Relaxed structures: BeSe

In BeSe, one Se atom in 16 was replaced by P, Sb or I. All runs used one cell of 32 atoms, in which the atoms and the lattice relaxed.

P substituting for Se in BeSe (P4/nmm), 1 in 16, relaxed in r2SCAN+D3(BJ) (our DFT code):
{"group": "I4mm", "cell": {"a": 10.223, "c": 10.957}, "sites": [["Be", "8c", 0.1198, 0.1198, 0.8815], ["Be", "8c", 0.125, 0.125, 0.3731], ["Be", "16e", 0.1251, 0.374, 0.874], ["P", "2a", 0, 0, 0.9955], ["Se", "2a", 0, 0, 0.4952], ["Se", "4b", 0, 0.5, 0.4958], ["Se", "8c", 0.2492, 0.2492, 0.4964], ["Se", "8d", 0, 0.2496, 0.7541], ["Se", "8d", 0, 0.2498, 0.2513]]}

P substituting for Se in BeSe (P4/nmm), 1 in 16, relaxed in rVV10 (VASP):
{"group": "I4mm", "cell": {"a": 10.331, "c": 11.05}, "sites": [["Be", "8c", 0.1185, 0.1185, 0.8817], ["Be", "8c", 0.1252, 0.1252, 0.3735], ["Be", "16e", 0.1252, 0.3738, 0.8738], ["P", "2a", 0, 0, 0.9962], ["Se", "2a", 0, 0, 0.4969], ["Se", "4b", 0, 0.5, 0.4969], ["Se", "8c", 0.2497, 0.2497, 0.4977], ["Se", "8d", 0, 0.2496, 0.2501], ["Se", "8d", 0, 0.2496, 0.7526]]}

Sb substituting for Se in BeSe (P4/nmm), 1 in 16, spin-polarized, relaxed in r2SCAN+D3(BJ) (our DFT code):
{"group": "I4mm", "cell": {"a": 10.236, "c": 11.461}, "sites": [["Be", "8c", 0.124, 0.124, 0.8733], ["Be", "8c", 0.1247, 0.1247, 0.3729], ["Be", "16e", 0.1246, 0.3746, 0.8748], ["Sb", "2a", 0, 0, 0.0242], ["Se", "2a", 0, 0, 0.4901], ["Se", "4b", 0, 0.5, 0.4916], ["Se", "8c", 0.2493, 0.2493, 0.4905], ["Se", "8d", 0, 0.2507, 0.7566], ["Se", "8d", 0, 0.2512, 0.2576]]}

Sb substituting for Se in BeSe (P4/nmm), 1 in 16, spin-polarized, relaxed in rVV10 (VASP):
{"group": "I4mm", "cell": {"a": 10.342, "c": 11.5}, "sites": [["Be", "8c", 0.123, 0.123, 0.8736], ["Be", "8c", 0.1248, 0.1248, 0.3728], ["Be", "16e", 0.1245, 0.3743, 0.8749], ["Sb", "2a", 0, 0, 0.0265], ["Se", "2a", 0, 0, 0.4919], ["Se", "4b", 0, 0.5, 0.4935], ["Se", "8c", 0.2493, 0.2493, 0.4923], ["Se", "8d", 0, 0.2507, 0.7545], ["Se", "8d", 0, 0.2514, 0.2556]]}

I substituting for Se in BeSe (P4/nmm), 1 in 16, relaxed in r2SCAN+D3(BJ) (our DFT code):
{"group": "I4mm", "cell": {"a": 10.33, "c": 11.173}, "sites": [["Be", "8c", 0.1252, 0.1252, 0.3752], ["Be", "8c", 0.1408, 0.1408, 0.8635], ["Be", "16e", 0.1239, 0.3731, 0.3768], ["I", "2a", 0, 0, 0.0089], ["Se", "2a", 0, 0, 0.4928], ["Se", "4b", 0, 0.5, 0.4945], ["Se", "8c", 0.2477, 0.2477, 0.4969], ["Se", "8d", 0, 0.2507, 0.2573], ["Se", "8d", 0, 0.2516, 0.7559]]}

I substituting for Se in BeSe (P4/nmm), 1 in 16, relaxed in rVV10 (VASP):
{"group": "I4mm", "cell": {"a": 10.45, "c": 11.252}, "sites": [["Be", "8c", 0.1249, 0.1249, 0.3757], ["Be", "8c", 0.1423, 0.1423, 0.8625], ["Be", "16e", 0.1237, 0.3729, 0.3769], ["I", "2a", 0, 0, 0.0096], ["Se", "2a", 0, 0, 0.4948], ["Se", "4b", 0, 0.5, 0.4961], ["Se", "8c", 0.2474, 0.2474, 0.4983], ["Se", "8d", 0, 0.2506, 0.2562], ["Se", "8d", 0, 0.2518, 0.7544]]}
